Relaxed structures: Ta8Nb2C5

In Ta8Nb2C5, every C atom was replaced by B, Si or Ge. Each began in the structure of Ta8Nb2C5, and the atoms and the lattice relaxed within its symmetry.

Ta8Nb2B5 (C2/m), held on the lattice of Ta8Nb2C5, relaxed in PBEsol:
{"group": "C2/m", "cell": {"a": 18.876, "b": 3.098, "c": 7.287, "beta": 106.0}, "sites": [["B", "2a", 0, 0, 0], ["B", "4i", 0.0997, 0.5, 0.8004], ["B", "4i", 0.2001, 0, 0.5993], ["Nb", "4i", 0.1803, 0.5, 0.3742], ["Ta", "4i", 0.0196, 0.5, 0.2248], ["Ta", "4i", 0.0802, 0, 0.5755], ["Ta", "4i", 0.1195, 0, 0.0251], ["Ta", "4i", 0.2189, 0.5, 0.8259]]}
